Relaxed structures: SrMg3La2

In SrMg3La2, every Sr atom was replaced by Ca or Ba. Each began in the structure of SrMg3La2, and the atoms and the lattice relaxed within its symmetry.

SrMg3La2 (P4/mmm), relaxed in optPBE-vdW (VASP):
{"group": "P4/mmm", "cell": {"a": 4.037, "c": 12.113}, "sites": [["La", "2g", 0, 0, 0.3426], ["Mg", "1d", 0.5, 0.5, 0.5], ["Mg", "2h", 0.5, 0.5, 0.1819], ["Sr", "1a", 0, 0, 0]]}

SrMg3La2 (P4/mmm), relaxed in r2SCAN+SOC (our DFT code):
{"group": "P4/mmm", "cell": {"a": 4.054, "c": 12.154}, "sites": [["La", "2g", 0, 0, 0.3434], ["Mg", "1d", 0.5, 0.5, 0.5], ["Mg", "2h", 0.5, 0.5, 0.1835], ["Sr", "1a", 0, 0, 0]]}

CaMg3La2 (P4/mmm), relaxed in PBEsol (our DFT code):
{"group": "P4/mmm", "cell": {"a": 3.935, "c": 11.634}, "sites": [["Ca", "1a", 0, 0, 0], ["La", "2g", 0, 0, 0.3366], ["Mg", "1d", 0.5, 0.5, 0.5], ["Mg", "2h", 0.5, 0.5, 0.1676]]}

CaMg3La2 (P4/mmm), relaxed in optPBE-vdW (VASP):
{"group": "P4/mmm", "cell": {"a": 3.985, "c": 11.801}, "sites": [["Ca", "1a", 0, 0, 0], ["La", "2g", 0, 0, 0.3361], ["Mg", "1d", 0.5, 0.5, 0.5], ["Mg", "2h", 0.5, 0.5, 0.1661]]}

CaMg3La2 (P4/mmm), relaxed in r2SCAN+SOC (our DFT code):
{"group": "P4/mmm", "cell": {"a": 3.996, "c": 11.866}, "sites": [["Ca", "1a", 0, 0, 0], ["La", "2g", 0, 0, 0.3373], ["Mg", "1d", 0.5, 0.5, 0.5], ["Mg", "2h", 0.5, 0.5, 0.167]]}

BaMg3La2 (P4/mmm), relaxed in PBEsol (our DFT code):
{"group": "P4/mmm", "cell": {"a": 3.986, "c": 12.311}, "sites": [["Ba", "1a", 0, 0, 0], ["La", "2g", 0, 0, 0.3475], ["Mg", "1d", 0.5, 0.5, 0.5], ["Mg", "2h", 0.5, 0.5, 0.1918]]}

BaMg3La2 (P4/mmm), relaxed in r2SCAN+SOC (our DFT code):
{"group": "P4/mmm", "cell": {"a": 4.077, "c": 12.498}, "sites": [["Ba", "1a", 0, 0, 0], ["La", "2g", 0, 0, 0.3483], ["Mg", "1d", 0.5, 0.5, 0.5], ["Mg", "2h", 0.5, 0.5, 0.195]]}

CaMg3La2 (P4/mmm), held on the lattice of SrMg3La2, relaxed in r2SCAN (our DFT code):
{"group": "P4/mmm", "cell": {"a": 4.052, "c": 12.163}, "sites": [["Ca", "1a", 0, 0, 0], ["La", "2g", 0, 0, 0.3387], ["Mg", "1d", 0.5, 0.5, 0.5], ["Mg", "2h", 0.5, 0.5, 0.1692]]}

CaMg3La2 (P4/mmm), held on the lattice of SrMg3La2, relaxed in PBEsol (our DFT code):
{"group": "P4/mmm", "cell": {"a": 3.981, "c": 11.939}, "sites": [["Ca", "1a", 0, 0, 0], ["La", "2g", 0, 0, 0.3379], ["Mg", "1d", 0.5, 0.5, 0.5], ["Mg", "2h", 0.5, 0.5, 0.1698]]}

CaMg3La2 (P4/mmm), held on the lattice of SrMg3La2, relaxed in r2SCAN+SOC (our DFT code):
{"group": "P4/mmm", "cell": {"a": 4.053, "c": 12.156}, "sites": [["Ca", "1a", 0, 0, 0], ["La", "2g", 0, 0, 0.3384], ["Mg", "1d", 0.5, 0.5, 0.5], ["Mg", "2h", 0.5, 0.5, 0.1691]]}
